Relaxed structures: VRu

In VRu, every Ru atom was replaced by Cu, Rh or Pt. Each began in the structure of VRu, and the atoms and the lattice relaxed within its symmetry.

VRu (Pm-3m), relaxed in OFR2 (VASP):
{"group": "Pm-3m", "cell": {"a": 2.977}, "sites": [["Ru", "1b", 0.5, 0.5, 0.5], ["V", "1a", 0, 0, 0]]}

VCu (Pm-3m), unstable to distortion according to a learned potential, relaxed in BLYP (VASP):
{"group": "Pm-3m", "cell": {"a": 3.005}, "sites": [["Cu", "1b", 0.5, 0.5, 0.5], ["V", "1a", 0, 0, 0]]}

VCu (Pm-3m), unstable to distortion according to a learned potential, relaxed in OFR2 (VASP):
{"group": "Pm-3m", "cell": {"a": 2.923}, "sites": [["Cu", "1b", 0.5, 0.5, 0.5], ["V", "1a", 0, 0, 0]]}

VCu (Pm-3m), unstable to distortion according to a learned potential, relaxed in rSCAN (VASP):
{"group": "Pm-3m", "cell": {"a": 2.934}, "sites": [["Cu", "1b", 0.5, 0.5, 0.5], ["V", "1a", 0, 0, 0]]}

VRh (Pm-3m), spin-polarized, unstable to distortion according to a learned potential, relaxed in BLYP (VASP):
{"group": "Pm-3m", "cell": {"a": 3.091}, "sites": [["Rh", "1b", 0.5, 0.5, 0.5], ["V", "1a", 0, 0, 0]]}

VRh (Pm-3m), spin-polarized, unstable to distortion according to a learned potential, relaxed in OFR2 (VASP):
{"group": "Pm-3m", "cell": {"a": 3.016}, "sites": [["Rh", "1b", 0.5, 0.5, 0.5], ["V", "1a", 0, 0, 0]]}

VRh (Pm-3m), spin-polarized, unstable to distortion according to a learned potential, relaxed in rSCAN (VASP):
{"group": "Pm-3m", "cell": {"a": 3.032}, "sites": [["Rh", "1b", 0.5, 0.5, 0.5], ["V", "1a", 0, 0, 0]]}

VRh (Pm-3m), spin-polarized, unstable to distortion according to a learned potential, relaxed in HSE06 (our DFT code):
{"group": "Pm-3m", "cell": {"a": 3.044}, "sites": [["Rh", "1b", 0.5, 0.5, 0.5], ["V", "1a", 0, 0, 0]]}

VPt (Pm-3m), spin-polarized, unstable to distortion according to a learned potential, relaxed in BLYP (VASP):
{"group": "Pm-3m", "cell": {"a": 3.183}, "sites": [["Pt", "1b", 0.5, 0.5, 0.5], ["V", "1a", 0, 0, 0]]}

VPt (Pm-3m), spin-polarized, unstable to distortion according to a learned potential, relaxed in OFR2 (VASP):
{"group": "Pm-3m", "cell": {"a": 3.094}, "sites": [["Pt", "1b", 0.5, 0.5, 0.5], ["V", "1a", 0, 0, 0]]}

VPt (Pm-3m), spin-polarized, unstable to distortion according to a learned potential, relaxed in rSCAN (VASP):
{"group": "Pm-3m", "cell": {"a": 3.114}, "sites": [["Pt", "1b", 0.5, 0.5, 0.5], ["V", "1a", 0, 0, 0]]}

VPt (Pm-3m), spin-polarized, unstable to distortion according to a learned potential, relaxed in HSE06 (our DFT code):
{"group": "Pm-3m", "cell": {"a": 3.135}, "sites": [["Pt", "1b", 0.5, 0.5, 0.5], ["V", "1a", 0, 0, 0]]}

VPt (Pm-3m), held on the lattice of VRu, spin-polarized, relaxed in r2SCAN (our DFT code):
{"group": "Pm-3m", "cell": {"a": 2.986}, "sites": [["Pt", "1b", 0.5, 0.5, 0.5], ["V", "1a", 0, 0, 0]]}

VPt (Pm-3m), held on the lattice of VRu, spin-polarized, relaxed in PBEsol (our DFT code):
{"group": "Pm-3m", "cell": {"a": 2.971}, "sites": [["Pt", "1b", 0.5, 0.5, 0.5], ["V", "1a", 0, 0, 0]]}

VPt (Pm-3m), held on the lattice of VRu, spin-polarized, relaxed in BLYP (VASP):
{"group": "Pm-3m", "cell": {"a": 3.046}, "sites": [["Pt", "1b", 0.5, 0.5, 0.5], ["V", "1a", 0, 0, 0]]}

VPt (Pm-3m), held on the lattice of VRu, spin-polarized, relaxed in OFR2 (VASP):
{"group": "Pm-3m", "cell": {"a": 2.978}, "sites": [["Pt", "1b", 0.5, 0.5, 0.5], ["V", "1a", 0, 0, 0]]}

VPt (Pm-3m), held on the lattice of VRu, spin-polarized, relaxed in rSCAN (VASP):
{"group": "Pm-3m", "cell": {"a": 2.987}, "sites": [["Pt", "1b", 0.5, 0.5, 0.5], ["V", "1a", 0, 0, 0]]}

VPt (Pm-3m), held on the lattice of VRu, spin-polarized, relaxed in HSE06 (our DFT code):
{"group": "Pm-3m", "cell": {"a": 2.969}, "sites": [["Pt", "1b", 0.5, 0.5, 0.5], ["V", "1a", 0, 0, 0]]}
